Tetragonal Hf2RhCu3 from first principles

This crystal was derived from Hf2RhAu3 (P4mm) by replacing Au by Cu.

We optimised the atoms and lattice with plane-wave r2SCAN in VASP, keeping the symmetry. For comparison we relaxed it with the machine-learned potential PET-MAD-S 1.6.

Computing times, on virtual CPUs of a shared AMD EPYC server
Method | k-points | One run
r2SCAN (VASP) | 11×11×5 | 6.9 min on 1 CPU
PET-MAD-S 1.6 | n/a | under 1 s on 1 CPU
One run is the wall time to compute the 6-atom cell from scratch, at fixed geometry with those k-points, plus any analysis of its bands, orbitals and charges, which differs between methods.

Optical values are for the mean permittivity over polarisations, from direct transitions, broadened by 0.1 eV or more, and lack excitons, local fields and phonons. They have a k-mesh of their own (18×18×8), which can leave them a few per cent off. Free electrons have Gaussian fillings of 0.2 eV here, and an assumed damping of 0.1 eV. In tests on known metals, the reflectance of orange or red light was typically 5 points off, but up to 30 in coloured ones such as copper and gold. In tests on known crystals, the index and extinction at 193 nm were typically 0.1 off, and at times 0.6. The density of states is a broadened average over interpolated bands, and can be 20% or more from the value at the Fermi level itself.

The crystal is tetragonal (P4mm). Its primitive cell in POSCAR format:
Hf2RhCu3
1.0
3.3214 0 0
0 3.3214 0
0 0 8.247
Rh Hf Cu
1 2 3
Direct
0 0 0.3267
0 0 0.9933
0.5 0.5 0.4901
0 0 0.6717
0.5 0.5 0.1542
0.5 0.5 0.8219

At 0 K, PET-MAD-S 1.6 finds no imaginary vibration in a supercell of 24 atoms.

Property | r2SCAN | PET-MAD-S 1.6
Formation energy (eV/atom) | −0.380 | −0.351
Volume per atom (Å³) | 15.16 | 15.18
Reflectance at 589 nm (%) | 44.9 | n/a
Refractive index at 589 nm | 3.76 | n/a
Extinction coefficient at 193 nm | 2.42 | n/a
Bulk modulus (GPa) | n/a | 139
Density of states at E_F (states/eV per atom) | 0.46 | n/a

It has no band gap in r2SCAN, and the states at the Fermi level are mainly Hf d and Rh d.